Crystal record: DyTi2In4 (I4/mmm)

DyTi2In4 was derived from DyTi2Ga4 (I4/mmm) by replacing Ga by In.

Method
PBEsol: plane-wave DFT, gave the structure
PET-OMat-S: machine-learned potential, relaxed for itself

Computing times, on virtual CPUs of a shared AMD EPYC server
Method | k-points | One run
PBEsol | 8×8×8 | 68 s on 6 CPUs
PET-OMat-S | n/a | under 1 s on 1 CPU
PBEsol+DMFT (w2dynamics) | 8×8×8 | not given
One run is the wall time to compute the 7-atom cell from scratch, at fixed geometry with those k-points, plus any analysis of its bands, orbitals and charges, which differs between methods. DMFT's k-points and times are for primitive cells, which can have fewer atoms, and one run covers its bands and all the iterations of its loop.

PBEsol: Without U the 4f levels lie too near the Fermi level. The density of states is a broadened average over interpolated bands, and can be 20% or more from the value at the Fermi level itself. Bulk DyTi2In4 was computed with parallel spins. At its relaxed geometry under PBEsol, the lower of two antiparallel starts ends within 15 meV per magnetic atom, so the true order is left open.

Properties
Property | PBEsol | PET-OMat-S
Formation energy (eV/atom) | −0.326 | −0.270
Spin moment per atom (μB) | 0.66 | n/a
Volume per atom (Å³) | 21.27 | 22.01
Bulk modulus (GPa) | n/a | 74
Density of states within 0.4 eV of E_F (states/eV per atom) | 1.54 | n/a

It has no band gap in PBEsol, and the states at the Fermi level are mainly Dy f and Ti d. The hybrid HSE03 in a DFT program has no result, as its electronic state failed the program's own checks. Dynamical mean-field theory (PBEsol+DMFT in w2dynamics; U = 3.7 eV and J = 0.57 eV on Ti d; no 4f states) describes the paramagnet at 600 K. Such results depend on U and J. The paramagnet is a Fermi liquid. It has a mass enhancement of 1.3 and no large unscreened d moment.

Stability
At 0 K, PET-OMat-S finds no imaginary vibration in a supercell of 56 atoms.

Structure
The crystal is tetragonal (I4/mmm). Its primitive cell in POSCAR format:
DyTi2In4
1.0
-3.6262 3.6262 2.8308
3.6262 -3.6262 2.8308
3.6262 3.6262 -2.8308
Ti In Dy
2 4 1
Direct
0.75 0.25 0.5
0.25 0.75 0.5
0.2979 0.2979 0.5958
0.7021 0.7021 0.4042
0.2979 0.7021 0
0.7021 0.2979 0
0 0 0